Computed properties of LaScRu2O6 (R3)

LaScRu2O6 was modelled from LaBiRu2O6 (R3; itself made from BiFeO3 by substitution) by replacing Bi by Sc.

We optimised the atoms and lattice with plane-wave PBE in VASP, keeping the symmetry. For comparison we relaxed it with the machine-learned potential MACE-MPA-0.

Computing times, on virtual CPUs of a shared server
Method | k-points | One run
PBE (VASP) | 7×7×7 | 3.9 min on 4 CPUs
MACE-MPA-0 | n/a | under 1 s on 1 CPU
One run is the wall time to compute the 10-atom cell from scratch, at fixed geometry with those k-points, plus any analysis of its bands, orbitals and charges, which differs between methods.

The density of states is a broadened average over interpolated bands, and can be 20% or more from the value at the Fermi level itself. PBE often misses the gap of magnetic compounds like this one. Bulk LaScRu2O6 was computed with parallel spins. At its relaxed geometry under PBE, one antiparallel start ends about 60 meV per magnetic atom higher, and no other order was tried.

{"space_group": "R3 (No. 146, hexagonal axes)", "abc_angstrom": [5.478, 5.478, 14.12], "angles": [90, 90, 120], "sites": [["O", "9b", 0.3576, 0.2681, 0.2166], ["O", "9b", 0.0018, 0.369, 0.0399], ["Ru", "3a", 0, 0, 0.7843], ["Ru", "3a", 0, 0, 0.2899], ["La", "3a", 0, 0, 0.5109], ["Sc", "3a", 0, 0, 0.9916]]}

Property | PBE | MACE-MPA-0
Formation energy (eV/atom) | −2.090 | −2.196
Spin moment per atom (μB) | 0.20 | n/a
Volume per atom (Å³) | 12.23 | 12.37
Bulk modulus (GPa) | n/a | 145
Density of states at E_F (states/eV per atom) | 0.48 | n/a

It has no band gap in PBE, and the states at the Fermi level are mainly Ru d.

At 0 K, MACE-MPA-0 finds no imaginary vibration in a supercell of 80 atoms.